PrVSb3 (Pbcm)

The starting structure is Materials Project mp-1209337.

Method
VASP relaxed the atoms and the lattice in PBE, with PBE PAW potentials (V_pv, Sb, Pr_3), a 520 eV cutoff, Gaussian smearing of 0.1 eV and 2×4×5 k-points along the computed cell's own vectors. The spins are collinear and spin–orbit coupling is left out, so no moment has an orbital part. An atom's moment is the part within a sphere round it, so the atoms' moments needn't add up to the cell's. In a test, such moments on V to Ni lay typically 0.2 to 0.4 μB from measured ordered moments. In a test, a search of spin orders like the one below ended with antiparallel spins for three in four known antiferromagnets, and with parallel ones for seven in eight ferromagnets.

Computing times, on virtual CPUs of a shared Intel Xeon server
Method | k-points | Work | Runs | Total CPU time
PBE (VASP) | 2×4×5 | 1 cell of 20 atoms, relaxed | 9 | 8.5 h
A total includes any relaxation, mostly from another method's geometry, and further runs for band edges, spin states, other properties or references, whose cells and meshes can differ.

The 4f electrons of Pr are frozen in the core, as in Pr³⁺, so no computed moment includes theirs. By Hund's rules the free ion has 3.2 μB, from spin and orbit together, and a crystal's field can lower that. The PBE formation energy is against the pure elements, each relaxed by the same method, and has no fitted corrections. In a test on known compounds, such values lay typically 0.05 eV per atom from measured enthalpies, and over 0.18 in one case of ten. It doesn't show whether the crystal is stable against other compounds.

Structure
The crystal is orthorhombic (Pbcm). Its 20-atom cell in fractional coordinates:
a, b, c = 13.322, 6.298, 6.071 Å; α, β, γ = 90°, 90°, 90°
V 0.0916 0.25 0
V 0.9084 0.75 0
V 0.9084 0.75 0.5
V 0.0916 0.25 0.5
Sb 0.4989 0.25 0
Sb 0.5011 0.75 0
Sb 0.5011 0.75 0.5
Sb 0.4989 0.25 0.5
Sb 0.9334 0.393 0.75
Sb 0.0666 0.607 0.25
Sb 0.0666 0.893 0.75
Sb 0.9334 0.107 0.25
Sb 0.7824 0.0014 0.75
Sb 0.2176 0.9986 0.25
Sb 0.2176 0.5014 0.75
Sb 0.7824 0.4986 0.25
Pr 0.6906 0.4988 0.75
Pr 0.3094 0.5012 0.25
Pr 0.3094 0.9988 0.75
Pr 0.6906 0.0012 0.25

Spin moments in μB, without the 4f electrons of Pr, in the same order of atoms:
PBE: 1.21 −1.21 1.21 −1.21 0.00 0.00 0.00 0.00 0.00 0.00 0.00 0.00 0.00 0.00 0.00 0.00 0.00 0.00 0.00 0.00

Results
Net spin moment of the 20-atom cell, without the 4f electrons of Pr: PBE gives 0.00 μB
Formation energy: PBE gives −0.548 eV/atom
Volume: PBE gives 25.47 Å³ per atom

In PBE the state given has antiparallel spins that cancel, and no gap or one of under 0.1 eV. Its spins started with sizes of 2.5 μB on V. The crystal was first relaxed from a start with parallel spins, and two other patterns of signs were then tried at that geometry. The lower lay 19 meV per atom of V below the first state, so it was relaxed in its turn and is the one given. The first had parallel spins, with a net moment of 2.76 μB for this cell. An order that wasn't tried may lie lower. The relaxation kept the symmetry of the atoms and their starting spins. Any distortions of under 0.02 Å were then averaged out.